Relaxed structures from a DFT study of S on O's site in In2O3 (Ia-3)

They can include metastable forms and reference structures, such as a clean host or a free molecule. Learned potentials proposed many of the starting structures, and made any amorphous part.

A periodic cell (In64O95S, charge +6), relaxed in r2SCAN:
160
Lattice="-10.1568 -10.1568 0 -10.1568 0 -10.1568 0 -10.1568 -10.1568" pbc="T T T"
In -10.17 -10.154 -20.277
O -11.604 -11.552 -19.437
O -14.31 -13.783 -18.986
O -16.617 -16.201 -18.898
In -12.485 -10.315 -17.936
In -13.101 -15.217 -17.762
In -15.313 -12.704 -17.456
In -10.085 -7.608 -17.454
O -16.617 -14.255 -16.652
O -11.195 -11.585 -16.666
O -13.924 -11.117 -16.673
O -16.144 -18.908 -16.644
O -14.309 -16.64 -16.57
O -8.758 -9.127 -16.615
O -18.897 -16.562 -16.219
O -13.85 -13.885 -16.236
In -9.224 -11.104 -16.163
In -17.609 -17.993 -15.421
In -12.746 -17.438 -15.255
In -10.206 -15.219 -15.263
In -12.739 -12.387 -15.32
O -11.323 -9.053 -15.251
In -15.248 -15.195 -15.232
In -17.82 -13.016 -15.229
In -5.164 -10.191 -15.24
O -13.924 -8.814 -14.353
O -13.918 -18.977 -14.293
O -16.664 -16.545 -14.269
O -11.563 -13.786 -14.256
O -8.705 -11.618 -14.199
O -14.268 -11.629 -13.965
S -10.777 -9.658 -13.993
O -11.171 -16.638 -13.915
O -16.224 -13.775 -13.912
O -6.676 -9.135 -13.897
O -11.034 -6.469 -13.918
O -13.92 -16.19 -13.824
O -8.799 -14.363 -13.827
O -18.999 -14.256 -13.805
O -11.458 -11.042 -13.824
In -15.26 -17.745 -13.047
In -10.073 -12.858 -12.978
In -13.368 -10.172 -12.758
In -12.386 -15.254 -12.698
In -17.416 -15.169 -12.71
In -7.94 -10.264 -12.683
In -2.928 -10.145 -12.701
O -11.454 -9.003 -12.747
In -12.39 -5.024 -12.716
In -10.207 -17.781 -12.357
In -15.257 -12.722 -12.36
In -5.092 -12.715 -12.354
In -10.099 -7.304 -12.296
O -8.851 -16.229 -11.588
O -13.903 -14.251 -11.593
O -6.458 -11.172 -11.583
O -16.557 -11.109 -11.595
O -11.546 -19.355 -11.497
O -11.141 -13.85 -11.486
O -9.256 -11.554 -11.503
O -14.167 -8.683 -11.499
O -4.174 -8.738 -11.53
O -6.08 -6.486 -11.521
O -8.768 -5.929 -11.512
O -11.149 -3.679 -11.509
O -19.345 -11.598 -11.424
O -8.889 -8.779 -11.392
O -13.793 -11.482 -11.153
O -3.702 -11.496 -11.153
O -11.617 -16.598 -11.12
O -16.659 -13.886 -11.114
O -6.554 -13.911 -11.15
O -11.626 -6.454 -11.136
In -7.648 -17.424 -10.188
In -15.236 -15.245 -10.172
In -5.14 -15.207 -10.155
In -12.706 -13.067 -10.155
In -17.771 -12.367 -10.163
In -15.216 -10.164 -10.174
In -5.133 -10.156 -10.188
In -2.599 -7.963 -10.163
In -7.614 -7.247 -10.17
In -12.775 -2.906 -10.216
In -10.19 -15.271 -10.148
In -7.614 -12.399 -10.116
In -10.08 -10.195 -10.084
In -12.786 -7.854 -10.078
In -10.19 -5.062 -10.137
O -16.607 -8.774 -9.276
O -6.61 -8.835 -9.258
O -8.783 -13.896 -9.196
O -11.6 -11.486 -9.228
O -13.862 -6.352 -9.177
O -3.688 -6.439 -9.183
O -8.745 -3.741 -9.169
O -11.143 -8.727 -9.03
O -9.221 -6.52 -8.851
O -9.195 -16.677 -8.83
O -14.269 -13.828 -8.84
O -16.213 -11.59 -8.842
O -6.081 -11.558 -8.825
O -3.806 -9.194 -8.772
O -11.58 -4.166 -8.786
O -11.514 -14.302 -8.698
O -8.828 -11.157 -8.714
O -13.911 -9.165 -8.737
O -6.435 -6.046 -8.742
O -1.045 -8.818 -8.58
O -8.895 -0.945 -8.504
In -10.276 -2.664 -8.103
In -15.237 -7.554 -7.985
In -5.129 -7.619 -7.974
In -10.213 -12.713 -7.947
In -17.307 -10.069 -7.774
In -7.974 -15.193 -7.647
In -12.429 -10.195 -7.636
In -7.326 -10.134 -7.622
In -7.959 -5.078 -7.636
In -2.888 -5.136 -7.623
In -10.206 -7.599 -7.316
In -5.095 -2.594 -7.321
O -14.029 -11.163 -6.533
O -8.891 -9.15 -6.526
O -6.127 -8.711 -6.457
O -1.369 -6.262 -6.473
O -11.526 -6.019 -6.529
O -6.408 -4.123 -6.52
O -9.227 -13.811 -6.427
O -11.21 -11.572 -6.437
O -4.107 -6.554 -6.418
O -9.214 -3.414 -6.362
O -11.65 -8.8 -6.156
O -6.558 -11.492 -6.072
O -8.764 -6.339 -6.087
O -3.655 -3.781 -6.07
O -6.817 -1.285 -6.06
In -10.175 -15.191 -5.104
In -12.758 -12.358 -5.083
In -10.216 -10.142 -5.093
In -5.183 -10.149 -5.139
In -7.688 -7.935 -5.09
In -5.051 -5.132 -5.1
In -2.592 -7.244 -5.005
In -7.491 -3.069 -4.992
O -8.789 -11.48 -4.093
O -6.517 -6.431 -4.143
O -1.46 -3.733 -4.127
O -4.202 -1.419 -3.766
O -11.557 -11.113 -3.66
O -6.456 -9.194 -3.651
O -9.237 -8.722 -3.741
O -5.981 -3.749 -3.709
O -3.726 -6.074 -3.624
In -10.184 -12.676 -2.871
In -5.139 -7.613 -2.902
In -7.994 -10.153 -2.532
In -7.277 -5.155 -2.522
O -3.783 -4.13 -1.435
O -6.047 -6.535 -1.335
O -8.778 -8.839 -0.935

A periodic cell (In32O47S, charge +6), relaxed in HSE06:
80
Lattice="0 0 -10.1568 0 10.1568 0 10.1568 0 0" pbc="T T T"
In 0.013 5.076 -10.09
In 5.098 5.114 -10.134
In 2.623 7.906 -10.105
In 7.547 2.303 -10.02
In 0.171 10.136 -9.973
O 3.662 1.377 -9.298
O 8.785 8.789 -9.303
O 6.481 3.795 -9.121
O 1.438 6.438 -9.139
O 1.014 3.65 -8.834
O 6.085 6.528 -8.821
O 4.122 8.761 -8.816
O 6.405 0.994 -8.724
O 9.158 1.358 -8.745
O 3.755 4.134 -8.724
O 8.798 5.982 -8.717
O 1.313 9.219 -8.443
In 10.075 7.497 -8.051
In 5.094 2.622 -7.955
In 7.847 9.972 -7.792
In 3.028 0.112 -7.74
In 2.269 5.143 -7.632
In 7.285 5.058 -7.574
In 0.09 2.608 -7.309
In 5.073 7.581 -7.322
O 1.37 1.096 -6.451
O 4.146 1.446 -6.495
O 3.778 6.089 -6.482
O 9.126 8.781 -6.515
O 6.34 9.166 -6.529
O 6.076 3.653 -6.371
O 8.822 3.918 -6.447
O 0.954 6.767 -6.322
O 1.461 3.859 -6.083
O 6.537 6.403 -6.068
O 3.359 8.917 -6.028
In 0.912 9.295 -5.931
In 2.705 2.365 -5.249
O 8.885 1.147 -5.095
In 5.155 5.095 -5.061
In 0.013 5.161 -5.095
In 7.575 7.946 -5.144
In 4.945 10.142 -5.113
In 7.56 2.942 -4.96
In 2.681 7.146 -4.968
O 6.266 1.376 -4.146
O 3.71 3.784 -4.117
O 8.789 6.567 -4.083
O 1.445 8.743 -3.995
S 9.474 0.536 -3.859
O 6.008 8.729 -3.808
O 3.449 1.056 -3.711
O 9.291 3.78 -3.712
O 4.208 6.472 -3.696
O 8.811 9.315 -3.66
O 6.468 4.13 -3.598
O 1.411 5.993 -3.637
In 5.045 2.6 -2.859
In 0.135 7.484 -2.78
In 6.933 0.017 -2.588
O 8.837 1.208 -2.621
In 2.967 5.089 -2.506
In 7.968 5.145 -2.534
In 2.25 10.064 -2.461
In 5.115 7.592 -2.171
In 0.054 2.856 -2.108
O 6.447 6.063 -1.411
O 3.8 9.189 -1.413
O 6.155 1.486 -1.304
O 4.134 3.667 -1.325
O 1.418 4.205 -1.343
O 9.227 6.443 -1.312
O 1.02 8.734 -1.219
O 1.232 1.362 -1.138
O 3.694 6.429 -0.954
O 6.527 8.848 -0.992
O 8.732 3.669 -0.89
In 5.108 0.017 -0.01
In 2.579 2.937 -0.008
In 7.608 7.244 -0.032

A periodic cell (In32O47S, charge +5, net moment 1 μB), relaxed in HSE06:
80
Lattice="0 0 -10.1568 0 10.1568 0 10.1568 0 0" pbc="T T T"
In 10.153 0.001 -10.121
In 7.594 2.209 -10.102
In 0.013 5.059 -10.137
In 5.094 5.091 -10.147
In 2.597 7.917 -10.099
O 3.666 1.386 -9.288
O 6.51 3.747 -9.169
O 1.428 6.424 -9.154
O 8.747 8.767 -9.246
O 1.015 3.65 -8.845
O 6.064 6.504 -8.81
O 4.107 8.754 -8.803
O 6.417 0.96 -8.738
O 3.753 4.119 -8.738
O 8.798 5.97 -8.743
O 9.169 1.365 -8.639
O 1.279 9.239 -8.472
In 10.064 7.495 -8.077
In 5.122 2.597 -8.004
In 3.021 0.123 -7.753
In 2.267 5.131 -7.652
In 7.882 10.013 -7.734
In 7.277 5.053 -7.614
In 0.08 2.615 -7.31
In 5.076 7.592 -7.314
O 4.204 1.427 -6.495
O 3.774 6.085 -6.489
O 9.139 8.736 -6.483
O 6.35 9.167 -6.501
O 1.413 1.093 -6.444
O 6.057 3.677 -6.402
O 8.836 4.015 -6.44
O 0.976 6.763 -6.334
O 1.463 3.846 -6.081
O 6.539 6.409 -6.065
O 3.379 8.913 -6.011
In 0.977 9.234 -6.008
O 8.763 1.233 -5.585
In 2.747 2.352 -5.273
In 5.031 0.006 -5.067
In 0.016 5.136 -5.076
In 5.142 5.115 -5.064
In 7.574 7.943 -5.123
In 7.53 3.022 -4.992
In 2.691 7.147 -4.969
S 9.522 0.641 -4.419
O 6.398 1.41 -4.094
O 3.713 3.783 -4.125
O 8.816 6.587 -4.055
O 1.41 8.781 -3.992
O 8.78 9.63 -3.81
O 3.517 1.036 -3.735
O 9.257 3.661 -3.705
O 1.415 5.993 -3.651
O 4.204 6.491 -3.689
O 6.115 8.789 -3.734
O 6.451 4.182 -3.599
In 5.045 2.595 -2.863
In 0.174 7.481 -2.763
In 2.928 5.069 -2.489
In 7.977 5.135 -2.499
In 2.289 10.061 -2.463
In 7.108 0.098 -2.441
In 5.133 7.61 -2.166
In 10.051 2.637 -2.05
O 8.771 0.971 -1.361
O 1.332 4.118 -1.412
O 6.44 6.067 -1.402
O 3.794 9.159 -1.403
O 5.991 1.489 -1.308
O 4.106 3.683 -1.34
O 9.224 6.488 -1.312
O 1.363 1.348 -1.18
O 1.024 8.719 -1.232
O 3.674 6.424 -0.954
O 6.511 8.836 -0.958
O 8.688 3.763 -0.909
In 5.094 0.006 -0.005
In 2.553 2.913 -0.049
In 7.593 7.247 -0.013

A periodic cell (In32O47S, charge +4), relaxed in HSE06:
80
Lattice="0 0 -10.1568 0 10.1568 0 10.1568 0 0" pbc="T T T"
In 7.6 2.203 -10.1
In 0.01 5.044 -10.143
In 5.093 5.091 -10.146
In 2.591 7.921 -10.099
In 10.15 10.152 -10.117
O 3.667 1.378 -9.287
O 6.514 3.75 -9.17
O 1.435 6.413 -9.163
O 8.739 8.778 -9.227
O 1.011 3.646 -8.839
O 6.069 6.502 -8.807
O 4.121 8.744 -8.803
O 6.425 0.961 -8.73
O 3.751 4.114 -8.741
O 8.812 5.984 -8.745
O 9.175 1.376 -8.638
O 1.291 9.234 -8.541
In 10.1 7.515 -8.063
In 5.126 2.595 -8.005
In 3.008 0.097 -7.75
In 7.908 10.048 -7.69
In 2.26 5.125 -7.649
In 7.288 5.068 -7.61
In 0.063 2.616 -7.292
In 5.095 7.599 -7.304
O 1.464 1.121 -6.523
O 4.22 1.425 -6.497
O 8.84 4.045 -6.45
O 3.786 6.085 -6.499
O 9.152 8.709 -6.5
O 6.359 9.179 -6.494
O 6.068 3.686 -6.405
O 0.978 6.707 -6.343
O 1.466 3.839 -6.073
O 6.552 6.431 -6.053
O 3.381 8.924 -6.009
In 0.887 9.374 -5.865
O 8.734 1.281 -5.623
In 2.761 2.357 -5.287
In 5.019 0 -5.063
In 0.01 5.144 -5.081
In 5.157 5.122 -5.061
In 7.592 7.983 -5.098
In 7.548 2.991 -4.999
In 2.672 7.15 -4.996
S 9.546 0.647 -4.416
O 6.367 1.403 -4.086
O 3.724 3.781 -4.13
O 8.811 6.595 -4.051
O 1.475 8.725 -3.959
O 8.72 9.606 -3.793
O 3.489 1.038 -3.74
O 9.242 3.715 -3.705
O 4.187 6.484 -3.694
O 6.071 8.777 -3.734
O 6.455 4.169 -3.607
O 1.405 5.983 -3.649
In 5.048 2.591 -2.864
In 0.158 7.485 -2.77
In 7.132 0.089 -2.459
In 2.915 5.062 -2.496
In 7.981 5.131 -2.505
In 2.286 10.055 -2.454
In 5.125 7.605 -2.17
In 10.027 2.59 -2.105
O 1.323 4.09 -1.424
O 6.442 6.065 -1.4
O 3.792 9.159 -1.393
O 8.764 0.967 -1.317
O 5.997 1.478 -1.313
O 4.101 3.68 -1.342
O 9.222 6.482 -1.31
O 1.358 1.341 -1.185
O 1.014 8.711 -1.238
O 3.67 6.42 -0.955
O 6.513 8.829 -0.964
O 8.695 3.746 -0.925
In 2.541 2.9 -0.051
In 5.107 0.004 -0.002
In 7.604 7.254 -0.006

A periodic cell (In32O47S, charge +3, net moment 1 μB), relaxed in HSE06:
80
Lattice="0 0 -10.1568 0 10.1568 0 10.1568 0 0" pbc="T T T"
In 7.533 2.18 -10.146
In 2.601 2.909 -10.148
In 5.056 5.107 -10.144
In 10.156 5.177 -10.126
In 7.576 7.301 -10.12
In 2.562 7.954 -10.12
In 5.078 10.146 -10.145
In 10.141 10.085 -10.138
O 3.641 1.345 -9.192
O 6.493 3.748 -9.197
O 1.422 6.449 -9.167
O 8.72 8.813 -9.173
O 9.189 1.441 -8.877
O 0.949 3.652 -8.875
O 6.043 6.503 -8.802
O 4.093 8.746 -8.802
O 6.399 0.969 -8.746
O 3.737 4.121 -8.739
O 8.808 6.054 -8.715
O 1.324 9.212 -8.702
In 5.083 2.553 -8.017
In 10.145 7.622 -7.979
In 2.232 5.135 -7.654
In 7.898 10.125 -7.654
In 7.268 5.085 -7.623
In 2.879 10.153 -7.618
In 10.141 2.55 -7.328
In 5.069 7.624 -7.277
O 4.167 1.405 -6.479
O 6.006 3.672 -6.454
O 3.751 6.072 -6.493
O 6.389 9.172 -6.491
O 1.341 1.014 -6.392
O 8.805 4.085 -6.439
O 1.008 6.585 -6.435
O 9.101 8.643 -6.449
O 8.698 1.296 -6.132
O 1.448 3.801 -6.137
O 6.516 6.411 -6.049
O 3.624 8.836 -6.041
In 2.774 2.373 -5.28
In 7.488 2.786 -5.221
In 0.027 5.196 -5.202
In 10.076 9.982 -5.214
In 5.129 5.135 -5.07
In 2.567 7.299 -5.068
In 7.561 7.926 -5.057
In 5.038 10.12 -5.07
O 6.419 1.323 -4.122
O 3.771 3.79 -4.12
O 8.743 6.312 -4.086
O 1.393 8.912 -4.084
S 0.49 2.079 -4.04
O 9.539 3.203 -3.968
O 3.557 1.041 -3.708
O 6.593 4.057 -3.691
O 1.337 6.073 -3.683
O 4.111 6.517 -3.726
O 6.021 8.735 -3.725
O 8.787 9.124 -3.674
In 5.085 2.55 -2.872
In 10.152 7.611 -2.86
In 2.884 5.105 -2.544
In 7.87 5.189 -2.484
In 2.281 10.053 -2.491
In 7.257 10.141 -2.546
In 5.069 7.623 -2.179
In 10.131 2.569 -1.623
O 8.801 0.955 -1.387
O 6.032 1.41 -1.363
O 4.104 3.681 -1.365
O 1.33 4.156 -1.376
O 6.368 6.084 -1.397
O 3.772 9.167 -1.398
O 9.149 6.538 -1.323
O 0.996 8.711 -1.324
O 1.489 1.293 -1.025
O 8.634 3.814 -0.997
O 3.63 6.421 -0.966
O 6.506 8.831 -0.967

A periodic cell (In32O47S, charge +2), relaxed in HSE06:
80
Lattice="0 0 -10.1568 0 10.1568 0 10.1568 0 0" pbc="T T T"
In 7.55 2.165 -10.141
In 2.613 2.901 -10.132
In 0.012 5.153 -10.129
In 7.592 7.284 -10.136
In 2.567 7.933 -10.119
In 5.087 10.138 -10.144
In 10.145 10.064 -10.113
O 3.672 1.342 -9.179
O 6.496 3.734 -9.202
O 1.43 6.43 -9.161
O 8.716 8.795 -9.159
O 9.194 1.425 -8.865
O 0.961 3.639 -8.878
O 6.046 6.499 -8.81
O 4.102 8.738 -8.8
O 6.405 0.961 -8.742
O 3.754 4.12 -8.737
O 8.815 6.056 -8.735
O 1.338 9.166 -8.713
In 5.089 2.544 -7.989
In 10.148 7.614 -7.959
In 2.236 5.123 -7.65
In 7.269 5.084 -7.638
In 7.91 10.127 -7.644
In 2.878 10.154 -7.621
In 10.153 2.542 -7.334
In 5.076 7.622 -7.272
O 1.351 0.989 -6.49
O 6.021 3.677 -6.451
O 8.809 4.102 -6.528
O 3.751 6.079 -6.495
O 6.394 9.171 -6.491
O 4.15 1.42 -6.446
O 1.002 6.575 -6.422
O 9.132 8.678 -6.429
O 1.455 3.807 -6.161
O 8.677 1.311 -6.148
O 6.517 6.414 -6.049
O 3.632 8.834 -6.036
In 2.672 2.326 -5.246
In 7.532 2.821 -5.208
In 0.016 5.159 -5.201
In 10.089 10.074 -5.197
In 5.115 5.119 -5.078
In 2.555 7.306 -5.066
In 7.58 7.937 -5.063
In 5.042 10.137 -5.072
O 6.432 1.333 -4.123
O 3.744 3.772 -4.131
O 8.741 6.324 -4.096
O 1.393 8.94 -4.078
O 9.426 3.363 -4.027
S 0.402 2.158 -3.931
O 3.55 1.028 -3.685
O 6.562 4.073 -3.691
O 1.341 6.08 -3.682
O 4.11 6.51 -3.73
O 6.023 8.739 -3.729
O 8.789 9.137 -3.672
In 5.08 2.546 -2.891
In 10.15 7.615 -2.878
In 2.879 5.088 -2.548
In 7.909 5.145 -2.5
In 2.275 10.056 -2.457
In 7.263 10.143 -2.542
In 5.082 7.607 -2.186
In 0.015 2.515 -1.63
O 6.029 1.405 -1.367
O 4.115 3.668 -1.368
O 6.394 6.062 -1.41
O 3.779 9.149 -1.392
O 8.784 0.913 -1.332
O 1.36 4.151 -1.347
O 9.166 6.517 -1.338
O 0.994 8.689 -1.323
O 8.67 3.777 -1
O 3.647 6.41 -0.97
O 6.507 8.813 -0.969
O 1.516 1.249 -0.93
In 5.072 5.091 0.001

A periodic cell (In32O47S), relaxed in HSE06:
80
Lattice="0 0 -10.1568 0 10.1568 0 10.1568 0 0" pbc="T T T"
In 7.605 7.282 -10.155
In 7.579 2.179 -10.13
In 2.538 2.887 -10.133
In 10.146 5.127 -10.121
In 0.004 10.15 -10.149
O 3.679 1.342 -9.197
O 6.484 3.737 -9.178
O 1.431 6.424 -9.18
O 8.734 8.812 -9.199
O 9.175 1.422 -8.826
O 0.951 3.668 -8.816
O 6.05 6.49 -8.817
O 4.118 8.72 -8.839
O 6.407 0.956 -8.745
O 3.733 4.108 -8.734
O 8.802 6.06 -8.717
O 1.344 9.152 -8.75
In 5.098 2.548 -7.982
In 0.007 7.6 -7.978
In 2.906 10.129 -7.661
In 2.194 5.089 -7.625
In 7.28 5.064 -7.607
In 7.938 10.149 -7.647
In 0.008 2.52 -7.286
In 5.078 7.607 -7.284
O 1.374 0.949 -6.6
O 4.179 1.39 -6.468
O 8.83 4.088 -6.485
O 3.747 6.042 -6.508
O 9.139 8.669 -6.472
O 6.421 9.165 -6.509
O 6.064 3.645 -6.418
O 0.968 6.5 -6.418
O 8.716 1.31 -6.107
O 1.454 3.753 -6.102
O 6.504 6.409 -6.057
O 3.666 8.805 -6.068
In 2.708 2.262 -5.241
In 10.142 10.011 -5.235
In 7.648 2.868 -5.062
In 0.01 5.057 -5.063
In 5.102 5.085 -5.078
In 2.552 7.253 -5.089
In 7.598 7.94 -5.072
In 5.104 10.131 -5.078
O 6.534 1.333 -4.109
O 3.697 3.753 -4.128
O 8.743 6.434 -4.12
O 1.426 8.773 -4.138
S 0.861 1.594 -3.804
O 3.791 0.957 -3.685
O 9.125 3.735 -3.673
O 6.408 4.106 -3.651
O 1.348 6.023 -3.656
O 4.11 6.498 -3.737
O 6.053 8.72 -3.734
O 8.807 9.161 -3.684
In 5.089 2.533 -2.889
In 0.003 7.615 -2.895
In 7.296 -0.001 -2.55
In 7.931 5.123 -2.55
In 2.881 5.064 -2.543
In 2.238 10.129 -2.524
In 5.079 7.611 -2.202
In 10.05 2.667 -1.951
O 8.778 0.981 -1.371
O 4.094 3.654 -1.351
O 1.334 4.165 -1.355
O 6.407 6.058 -1.417
O 0.983 8.73 -1.355
O 3.744 9.173 -1.427
O 6.041 1.419 -1.349
O 9.175 6.521 -1.339
O 3.654 6.417 -0.978
O 6.501 8.817 -0.982
O 1.414 1.349 -0.891
O 8.656 3.804 -0.874
In 5.068 5.078 -0.004
In 2.539 7.949 -0.011
In 5.08 10.154 -0.019

A periodic cell (In32O47S, charge +1, net moment 1 μB), relaxed in HSE06:
80
Lattice="0 0 -10.1568 0 10.1568 0 10.1568 0 0" pbc="T T T"
In 7.562 2.168 -10.128
In 2.567 2.893 -10.134
In 0.003 5.137 -10.113
In 7.601 7.275 -10.15
In 10.151 10.119 -10.135
O 3.671 1.34 -9.195
O 6.49 3.731 -9.182
O 1.435 6.43 -9.173
O 8.728 8.8 -9.187
O 9.179 1.417 -8.838
O 0.96 3.655 -8.836
O 6.055 6.489 -8.813
O 4.112 8.723 -8.828
O 6.401 0.95 -8.746
O 3.746 4.11 -8.738
O 8.81 6.053 -8.717
O 1.341 9.158 -8.743
In 5.098 2.544 -7.987
In 0.004 7.602 -7.971
In 2.898 10.133 -7.653
In 7.92 10.128 -7.651
In 2.22 5.108 -7.639
In 7.283 5.064 -7.612
In 0.009 2.521 -7.303
In 5.08 7.608 -7.282
O 1.372 0.958 -6.566
O 4.176 1.396 -6.464
O 8.833 4.08 -6.483
O 3.756 6.054 -6.499
O 9.134 8.659 -6.456
O 6.409 9.159 -6.498
O 6.057 3.648 -6.425
O 0.987 6.529 -6.414
O 8.7 1.293 -6.127
O 1.472 3.776 -6.133
O 6.516 6.403 -6.054
O 3.652 8.814 -6.059
In 2.714 2.297 -5.263
In 10.12 10.023 -5.233
In 7.613 2.831 -5.116
In 0.034 5.081 -5.111
In 5.12 5.097 -5.075
In 2.56 7.278 -5.078
In 7.592 7.926 -5.065
In 5.073 10.123 -5.074
O 6.482 1.325 -4.113
O 3.729 3.759 -4.13
O 8.745 6.368 -4.103
O 1.42 8.86 -4.112
S 0.688 1.822 -3.901
O 3.674 0.986 -3.692
O 9.239 3.587 -3.736
O 6.487 4.085 -3.664
O 1.352 6.054 -3.664
O 4.114 6.5 -3.734
O 6.042 8.724 -3.732
O 8.802 9.141 -3.682
In 5.086 2.537 -2.888
In -0.001 7.612 -2.885
In 2.886 5.076 -2.543
In 7.942 5.109 -2.523
In 2.23 10.126 -2.501
In 7.282 10.147 -2.549
In 5.081 7.609 -2.193
In 10.089 2.617 -1.815
O 8.778 0.958 -1.359
O 6.034 1.411 -1.357
O 4.102 3.66 -1.36
O 6.411 6.052 -1.419
O 0.981 8.727 -1.35
O 3.746 9.173 -1.425
O 1.345 4.162 -1.348
O 9.18 6.511 -1.336
O 3.656 6.416 -0.974
O 6.502 8.812 -0.979
O 1.441 1.319 -0.929
O 8.655 3.799 -0.898
In 5.076 5.082 -0.002
In 2.55 7.949 0
In 5.077 10.145 -0.013

A periodic cell (In32O47S, charge +6), relaxed in DD-RSH-CAM:
80
Lattice="0 0 -10.1568 0 10.1568 0 10.1568 0 0" pbc="T T T"
In 0.018 5.078 -10.09
In 5.103 5.113 -10.136
In 2.626 7.9 -10.11
In 7.542 2.301 -10.014
In 0.181 10.124 -9.963
O 3.664 1.378 -9.291
O 8.792 8.777 -9.297
O 6.474 3.788 -9.115
O 1.44 6.437 -9.133
O 1.022 3.661 -8.831
O 6.093 6.518 -8.823
O 4.119 8.759 -8.816
O 6.409 0.99 -8.734
O 9.159 1.345 -8.741
O 3.758 4.132 -8.731
O 8.805 5.986 -8.718
O 1.315 9.215 -8.437
In 5.094 2.621 -7.951
In 10.085 7.495 -8.038
In 7.849 9.964 -7.803
In 3.03 0.103 -7.74
In 2.278 5.14 -7.632
In 7.289 5.057 -7.578
In 0.101 2.613 -7.315
In 5.083 7.577 -7.33
O 1.379 1.1 -6.457
O 4.149 1.44 -6.501
O 3.781 6.098 -6.485
O 9.133 8.786 -6.52
O 6.347 9.157 -6.533
O 6.081 3.665 -6.375
O 8.83 3.912 -6.44
O 0.961 6.751 -6.322
O 1.467 3.855 -6.086
O 6.536 6.405 -6.073
O 3.358 8.925 -6.027
In 0.9 9.319 -5.917
In 2.718 2.367 -5.258
O 8.86 1.163 -5.069
In 5.153 5.1 -5.065
In 0.023 5.155 -5.086
In 7.578 7.947 -5.15
In 4.946 10.143 -5.118
In 7.556 2.952 -4.959
In 2.677 7.151 -4.979
O 6.246 1.384 -4.138
O 3.722 3.781 -4.116
O 8.798 6.58 -4.082
O 1.433 8.734 -3.998
S 9.437 0.546 -3.854
O 6.008 8.735 -3.811
O 3.43 1.052 -3.72
O 9.29 3.798 -3.691
O 4.198 6.47 -3.7
O 8.788 9.341 -3.672
O 6.474 4.14 -3.606
O 1.42 5.994 -3.64
In 5.047 2.61 -2.863
In 0.143 7.473 -2.78
In 6.913 0.023 -2.59
O 8.819 1.219 -2.637
In 2.964 5.09 -2.506
In 7.973 5.15 -2.535
In 2.245 10.055 -2.462
In 5.113 7.587 -2.175
In 0.042 2.851 -2.09
O 6.456 6.068 -1.408
O 3.796 9.184 -1.41
O 6.148 1.482 -1.303
O 4.13 3.676 -1.331
O 1.42 4.19 -1.338
O 9.229 6.434 -1.315
O 1.026 8.726 -1.221
O 1.215 1.351 -1.14
O 3.704 6.427 -0.956
O 6.514 8.844 -1
O 8.736 3.661 -0.874
In 5.102 0.015 -0.009
In 2.585 2.941 -0.003
In 7.612 7.244 -0.032

A periodic cell (In32O47S, charge +5, net moment 1 μB), relaxed in DD-RSH-CAM:
80
Lattice="0 0 -10.1568 0 10.1568 0 10.1568 0 0" pbc="T T T"
In 7.59 2.206 -10.104
In 0.014 5.059 -10.13
In 5.098 5.09 -10.148
In 2.597 7.912 -10.103
In 10.151 10.155 -10.121
O 3.668 1.385 -9.281
O 6.504 3.738 -9.164
O 8.751 8.761 -9.247
O 1.429 6.423 -9.147
O 6.42 0.958 -8.75
O 1.021 3.657 -8.84
O 6.07 6.494 -8.81
O 4.105 8.752 -8.803
O 3.756 4.116 -8.746
O 8.803 5.981 -8.741
O 9.171 1.357 -8.629
O 1.282 9.233 -8.47
In 10.076 7.502 -8.071
In 5.122 2.594 -8.002
In 3.022 0.115 -7.752
In 2.273 5.125 -7.652
In 7.881 10.008 -7.745
In 7.282 5.052 -7.618
In 0.09 2.613 -7.314
In 5.082 7.588 -7.321
O 4.208 1.42 -6.501
O 3.776 6.09 -6.491
O 9.145 8.747 -6.49
O 6.354 9.161 -6.502
O 1.425 1.093 -6.448
O 6.064 3.688 -6.407
O 8.842 4.01 -6.432
O 0.982 6.762 -6.332
O 1.466 3.842 -6.084
O 6.535 6.413 -6.069
O 3.371 8.915 -6.014
In 0.973 9.248 -5.992
O 8.748 1.248 -5.573
In 2.761 2.353 -5.284
In 5.033 0.008 -5.069
In 0.02 5.134 -5.073
In 5.141 5.117 -5.067
In 7.576 7.942 -5.129
In 7.525 3.036 -4.99
In 2.688 7.145 -4.978
S 9.487 0.648 -4.426
O 6.388 1.42 -4.088
O 3.725 3.778 -4.127
O 8.824 6.598 -4.054
O 1.406 8.766 -3.99
O 8.741 9.658 -3.834
O 3.507 1.032 -3.744
O 9.249 3.679 -3.689
O 1.423 5.987 -3.654
O 4.196 6.488 -3.691
O 6.113 8.792 -3.735
O 6.455 4.193 -3.605
In 5.048 2.599 -2.866
In 0.185 7.464 -2.759
In 2.93 5.069 -2.489
In 7.981 5.134 -2.492
In 2.29 10.051 -2.465
In 7.094 0.097 -2.437
In 5.13 7.607 -2.168
In 10.045 2.645 -2.033
O 1.34 4.115 -1.398
O 6.448 6.073 -1.397
O 3.79 9.153 -1.397
O 8.76 0.974 -1.349
O 5.983 1.481 -1.313
O 4.104 3.688 -1.347
O 9.226 6.476 -1.313
O 1.355 1.344 -1.19
O 1.026 8.717 -1.235
O 3.683 6.423 -0.955
O 6.5 8.831 -0.961
O 8.692 3.761 -0.896
In 5.089 0.005 -0.006
In 2.559 2.914 -0.045
In 7.596 7.248 -0.012
